Relaxed structures: Fr2PdF6

In Fr2PdF6, every Fr atom was replaced by K or Cs. Each began in the structure of Fr2PdF6, and the atoms and the lattice relaxed within its symmetry.

Fr2PdF6 (Fm-3m), relaxed in SCAN+rVV10 (VASP):
{"group": "Fm-3m", "cell": {"a": 9.037}, "sites": [["F", "24e", 0, 0, 0.2122], ["Fr", "8c", 0.25, 0.25, 0.25], ["Pd", "4a", 0, 0, 0]]}

K2PdF6 (Fm-3m), relaxed in HSE06 (VASP):
{"group": "Fm-3m", "cell": {"a": 8.364}, "sites": [["F", "24e", 0, 0, 0.2276], ["K", "8c", 0.25, 0.25, 0.25], ["Pd", "4a", 0, 0, 0]]}

K2PdF6 (Fm-3m), relaxed in r2SCAN (VASP):
{"group": "Fm-3m", "cell": {"a": 8.187}, "sites": [["F", "24e", 0, 0, 0.2344], ["K", "8c", 0.25, 0.25, 0.25], ["Pd", "4a", 0, 0, 0]]}

K2PdF6 (Fm-3m), relaxed in SCAN+rVV10 (VASP):
{"group": "Fm-3m", "cell": {"a": 8.065}, "sites": [["F", "24e", 0, 0, 0.237], ["K", "8c", 0.25, 0.25, 0.25], ["Pd", "4a", 0, 0, 0]]}

Cs2PdF6 (Fm-3m), relaxed in HSE06 (VASP):
{"group": "Fm-3m", "cell": {"a": 9.131}, "sites": [["Cs", "8c", 0.25, 0.25, 0.25], ["F", "24e", 0, 0, 0.2091], ["Pd", "4a", 0, 0, 0]]}

Cs2PdF6 (Fm-3m), relaxed in SCAN+rVV10 (VASP):
{"group": "Fm-3m", "cell": {"a": 8.848}, "sites": [["Cs", "8c", 0.25, 0.25, 0.25], ["F", "24e", 0, 0, 0.2168], ["Pd", "4a", 0, 0, 0]]}

Cs2PdF6 (Fm-3m), held on the lattice of Fr2PdF6, relaxed in HSE06 (VASP):
{"group": "Fm-3m", "cell": {"a": 9.315}, "sites": [["Cs", "8c", 0.25, 0.25, 0.25], ["F", "24e", 0, 0, 0.2051], ["Pd", "4a", 0, 0, 0]]}

Cs2PdF6 (Fm-3m), held on the lattice of Fr2PdF6, relaxed in PBEsol (VASP):
{"group": "Fm-3m", "cell": {"a": 9.116}, "sites": [["Cs", "8c", 0.25, 0.25, 0.25], ["F", "24e", 0, 0, 0.2109], ["Pd", "4a", 0, 0, 0]]}

Cs2PdF6 (Fm-3m), held on the lattice of Fr2PdF6, relaxed in r2SCAN (VASP):
{"group": "Fm-3m", "cell": {"a": 9.179}, "sites": [["Cs", "8c", 0.25, 0.25, 0.25], ["F", "24e", 0, 0, 0.2099], ["Pd", "4a", 0, 0, 0]]}

Cs2PdF6 (Fm-3m), held on the lattice of Fr2PdF6, relaxed in SCAN+rVV10 (VASP):
{"group": "Fm-3m", "cell": {"a": 9.042}, "sites": [["Cs", "8c", 0.25, 0.25, 0.25], ["F", "24e", 0, 0, 0.2123], ["Pd", "4a", 0, 0, 0]]}
